Orthorhombic Gd2InSbO7 from first principles

The starting structure is Materials Project mp-1225008.

Method
VASP relaxed the atoms and the lattice in PBE+U, with PBE PAW potentials (O, In_d, Sb, Gd), a 520 eV cutoff, Gaussian smearing of 0.05 eV, U = 6 eV on Gd f and 4×4×4 k-points along the computed cell's own vectors. The spins are collinear and spin–orbit coupling is left out, so no moment has an orbital part. An atom's moment is the part within a sphere round it, so the atoms' moments needn't add up to the cell's. In a test, a search of spin orders like the one below ended with antiparallel spins for three in four known antiferromagnets, and with parallel ones for seven in eight ferromagnets.

Computing times, on virtual CPUs of a shared server
Method | k-points | Work | Runs | Total CPU time
PBE+U (VASP) | 4×4×4 | 1 cell of 22 atoms, relaxed | 4 | 13 h
A total includes any relaxation, mostly from another method's geometry, and further runs for band edges, spin states, other properties or references, whose cells and meshes can differ.

The PBE+U formation energy is against the pure elements, each relaxed by the same method. It includes the fitted corrections of Wang et al. (2021) that the Materials Project uses: −0.687 eV for each O. In a test on known compounds, such values lay typically 0.05 eV per atom from measured enthalpies, and over 0.18 in one case of ten. It doesn't show whether the crystal is stable against other compounds.

Results
Net spin moment of the 22-atom cell: PBE+U gives 28.00 μB
Formation energy: PBE+U gives −2.908 eV/atom
Volume: PBE+U gives 13.59 Å³ per atom

In PBE+U the state given has parallel spins, and a gap at the computed k-points. Its spins started with sizes of 7 μB on Gd. The crystal was first relaxed from a start with parallel spins, and two other patterns of signs were then tried at that geometry. The first state is the one given. The nearest other had antiparallel spins that cancel, and lay within 1 meV per atom of Gd of it, above or below. So small a difference leaves the true order open. The relaxation kept the symmetry of the atoms and their starting spins. Any distortions of under 0.02 Å were then averaged out.

Structure
The crystal is orthorhombic, Imma (No. 74), with a = 7.416 Å, b = 7.604 Å, c = 10.606 Å. These and the sites are of the conventional cell, and the computed one has 22 atoms.

Element | Site | Position | Spin moment in PBE+U (μB)
O | 4e | 0, 3/4, 0.1461 | −0.01
O | 4e | 0, 1/4, 0.4328 | −0.01
O | 16j | 0.2005, 0.0241, 0.6248 | −0.01
O | 4e | 0, 1/4, 0.1285 | −0.03
In | 4d | 1/4, 1/4, 3/4 | 0.00
Sb | 4b | 0, 0, 1/2 | 0.00
Gd | 4c | 1/4, 1/4, 1/4 | 6.84
Gd | 4a | 0, 0, 0 | 6.84